Relaxed structures: KCaCl3

In KCaCl3, one Ca atom in 6 was replaced by Na, Sr or Bi. All runs used one cell of 30 atoms, in which the atoms and the lattice relaxed.

KCaCl3 (Cmcm), relaxed in r2SCAN:
{"group": "Cmcm", "cell": {"a": 4.056, "b": 13.431, "c": 10.144}, "sites": [["Ca", "4a", 0, 0, 0], ["Cl", "4c", 0, 0.071, 0.75], ["Cl", "8f", 0, 0.3673, 0.556], ["K", "4c", 0, 0.2537, 0.25]]}

KCaCl3 (Cmcm), relaxed in PBEsol:
{"group": "Cmcm", "cell": {"a": 4.019, "b": 13.342, "c": 10.05}, "sites": [["Ca", "4a", 0, 0, 0], ["Cl", "4c", 0, 0.0715, 0.75], ["Cl", "8f", 0, 0.3675, 0.5559], ["K", "4c", 0, 0.2541, 0.25]]}

Na substituting for Ca in KCaCl3 (Cmcm), 1 in 6, spin-polarized, relaxed in r2SCAN:
{"group": "C2/m", "cell": {"a": 13.193, "b": 12.243, "c": 10.207, "beta": 90.51}, "sites": [["Ca", "2c", 0, 0, 0.5], ["Ca", "4g", 0, 0.335, 0], ["Ca", "4h", 0, 0.3337, 0.5], ["Cl", "4i", 0.0627, 0, 0.25], ["Cl", "4i", 0.1342, 0.5, 0.5558], ["Cl", "4i", 0.1348, 0.5, 0.9447], ["Cl", "8j", 0.0698, 0.3352, 0.2507], ["Cl", "8j", 0.1346, 0.1673, 0.555], ["Cl", "8j", 0.1388, 0.1757, 0.9441], ["K", "4i", 0.2484, 0, 0.7556], ["K", "8j", 0.2431, 0.164, 0.2522], ["Na", "2a", 0, 0, 0]]}

Na substituting for Ca in KCaCl3 (Cmcm), 1 in 6, spin-polarized, relaxed in PBEsol:
{"group": "C2/m", "cell": {"a": 13.162, "b": 12.137, "c": 10.093, "beta": 90.62}, "sites": [["Ca", "2c", 0, 0, 0.5], ["Ca", "4g", 0, 0.3342, 0], ["Ca", "4h", 0, 0.3338, 0.5], ["Cl", "4i", 0.0661, 0, 0.2514], ["Cl", "4i", 0.1331, 0.5, 0.9432], ["Cl", "4i", 0.1335, 0.5, 0.5568], ["Cl", "8j", 0.0714, 0.3352, 0.2511], ["Cl", "8j", 0.1338, 0.1675, 0.5566], ["Cl", "8j", 0.1383, 0.1761, 0.9439], ["K", "4i", 0.249, 0, 0.7569], ["K", "8j", 0.243, 0.1645, 0.2505], ["Na", "2a", 0, 0, 0]]}

Sr substituting for Ca in KCaCl3 (Cmcm), 1 in 6, relaxed in r2SCAN:
{"group": "C2/m", "cell": {"a": 13.498, "b": 12.269, "c": 10.199, "beta": 90.31}, "sites": [["Ca", "2c", 0, 0, 0.5], ["Ca", "4g", 0, 0.3356, 0], ["Ca", "4h", 0, 0.333, 0.5], ["Cl", "4i", 0.0787, 0, 0.7426], ["Cl", "4i", 0.1316, 0.5, 0.4463], ["Cl", "4i", 0.1328, 0.5, 0.0561], ["Cl", "8j", 0.0705, 0.3325, 0.7501], ["Cl", "8j", 0.1313, 0.1667, 0.4425], ["Cl", "8j", 0.1359, 0.1744, 0.059], ["K", "4i", 0.2433, 0.5, 0.7486], ["K", "8j", 0.2481, 0.1676, 0.7461], ["Sr", "2a", 0, 0, 0]]}

Sr substituting for Ca in KCaCl3 (Cmcm), 1 in 6, relaxed in PBEsol:
{"group": "C2/m", "cell": {"a": 13.411, "b": 12.154, "c": 10.1, "beta": 90.31}, "sites": [["Ca", "2c", 0, 0, 0.5], ["Ca", "4g", 0, 0.3356, 0], ["Ca", "4h", 0, 0.333, 0.5], ["Cl", "4i", 0.0793, 0, 0.7427], ["Cl", "4i", 0.1312, 0.5, 0.4464], ["Cl", "4i", 0.1324, 0.5, 0.056], ["Cl", "8j", 0.071, 0.3323, 0.7501], ["Cl", "8j", 0.1309, 0.1666, 0.4425], ["Cl", "8j", 0.1355, 0.1744, 0.0588], ["K", "4i", 0.2427, 0.5, 0.7484], ["K", "8j", 0.2478, 0.1677, 0.7462], ["Sr", "2a", 0, 0, 0]]}

Bi substituting for Ca in KCaCl3 (Cmcm), 1 in 6, spin-polarized, relaxed in r2SCAN:
{"group": "P-1", "cell": {"a": 9.074, "b": 9.333, "c": 10.101, "alpha": 90.09, "beta": 90.49, "gamma": 94.84}, "sites": [["Bi", "1b", 0, 0, 0.5], ["Ca", "1a", 0, 0, 0], ["Ca", "2i", 0.3335, 0.3458, 0.4941], ["Ca", "2i", 0.3351, 0.3334, 0.001], ["Cl", "2i", 0.0349, 0.2921, 0.054], ["Cl", "2i", 0.0478, 0.3389, 0.4326], ["Cl", "2i", 0.0774, 0.9218, 0.2497], ["Cl", "2i", 0.2657, 0.4047, 0.7501], ["Cl", "2i", 0.2968, 0.0367, 0.9428], ["Cl", "2i", 0.3017, 0.0519, 0.552], ["Cl", "2i", 0.3663, 0.6277, 0.0554], ["Cl", "2i", 0.3698, 0.6377, 0.4428], ["Cl", "2i", 0.4117, 0.2562, 0.2487], ["K", "2i", 0.0775, 0.5916, 0.2434], ["K", "2i", 0.245, 0.7403, 0.7405], ["K", "2i", 0.4195, 0.9193, 0.2453]]}

Bi substituting for Ca in KCaCl3 (Cmcm), 1 in 6, spin-polarized, relaxed in PBEsol:
{"group": "P-1", "cell": {"a": 9.008, "b": 9.268, "c": 9.996, "alpha": 89.95, "beta": 89.58, "gamma": 84.89}, "sites": [["Bi", "1c", 0, 0.5, 0], ["Ca", "1g", 0, 0.5, 0.5], ["Ca", "2i", 0.3336, 0.1543, 0.0054], ["Ca", "2i", 0.3351, 0.1664, 0.4985], ["Cl", "2i", 0.035, 0.2088, 0.4453], ["Cl", "2i", 0.0468, 0.1625, 0.0645], ["Cl", "2i", 0.0781, 0.5801, 0.2503], ["Cl", "2i", 0.2656, 0.0943, 0.7496], ["Cl", "2i", 0.2966, 0.462, 0.5566], ["Cl", "2i", 0.3016, 0.4475, 0.9477], ["Cl", "2i", 0.3667, 0.8731, 0.4446], ["Cl", "2i", 0.3702, 0.8632, 0.0576], ["Cl", "2i", 0.412, 0.2448, 0.2507], ["K", "2i", 0.077, 0.9091, 0.2556], ["K", "2i", 0.2453, 0.7603, 0.7607], ["K", "2i", 0.4194, 0.5804, 0.2557]]}
